Tetragonal Ga4AlSb4As from first principles

This crystal was derived from In4AlP4As (I-4m2; itself made from InP by substitution) by replacing In by Ga, then replacing P by Sb.

Structure relaxed by r2SCAN in our DFT code. Relaxed separately: the hybrid HSE06 (our DFT code), PBEsol (our DFT code) and r2SCAN+SOC (our DFT code).

Computing times, on virtual CPUs of a shared AMD EPYC server
Method | k-points | One run
r2SCAN (our DFT code) | 5×5×5 | 80 s on 1 CPU
r2SCAN (VASP) | 5×5×5 | not given
PBEsol (our DFT code) | 5×5×5 | 51 s on 1 CPU
r2SCAN+SOC (our DFT code) | 5×5×5 | 93 s on 2 CPUs
MS0 (VASP) | 5×5×5 | not given
HSE06 (our DFT code) | 5×5×5 | 64 s on 6 CPUs
HISS+SOC (our DFT code) | 5×5×5 | 4.2 min on 16 CPUs
One run is the wall time to compute the 10-atom cell from scratch, at fixed geometry with those k-points, plus any analysis of its bands, orbitals and charges, which differs between methods.

The hardness isn't simulated, but is estimated as 0.151 times the shear modulus, by Teter's empirical rule. In tests on known covalent crystals, that was typically within 20% of the measured hardness, and at times 50% off. It leaves out the hardening of real samples by alloying, dopants and other defects.

Band gap (eV): r2SCAN gives 0.55, HSE06 gives 0.87, PBEsol gives 0.15, r2SCAN+SOC gives 0.35
Formation energy (eV/atom): r2SCAN gives −0.256, HSE06 gives −0.272, PBEsol gives −0.132, r2SCAN+SOC gives −0.255
Volume per atom (Å³): r2SCAN gives 27.72, HSE06 gives 27.79, PBEsol gives 27.47, r2SCAN+SOC gives 27.72
Bulk modulus (GPa): HSE06 gives 57, PBEsol gives 54
Vickers hardness estimate (GPa): HSE06 gives 5.5, PBEsol gives 4.8
Harmonic-mean electron mass (m_e): r2SCAN gives 0.043, HSE06 gives 0.057, r2SCAN+SOC gives 0.036

In r2SCAN the gap is direct; the valence edge is mainly Sb p.

At 0 K, r2SCAN finds no imaginary vibration at the zone centre.

Tetragonal, I-4m2 (No. 119), with a = 4.292 Å, c = 30.098 Å
Al 2a (0, 0, 0)
Sb 4f (1/2, 0, 0.1544), 4f (0, 1/2, 0.0519)
As 2c (0, 1/2, 1/4)
Ga 4e (0, 0, 0.3967), 4e (0, 0, 0.2055)

Al has 4 Sb at 2.65 Å.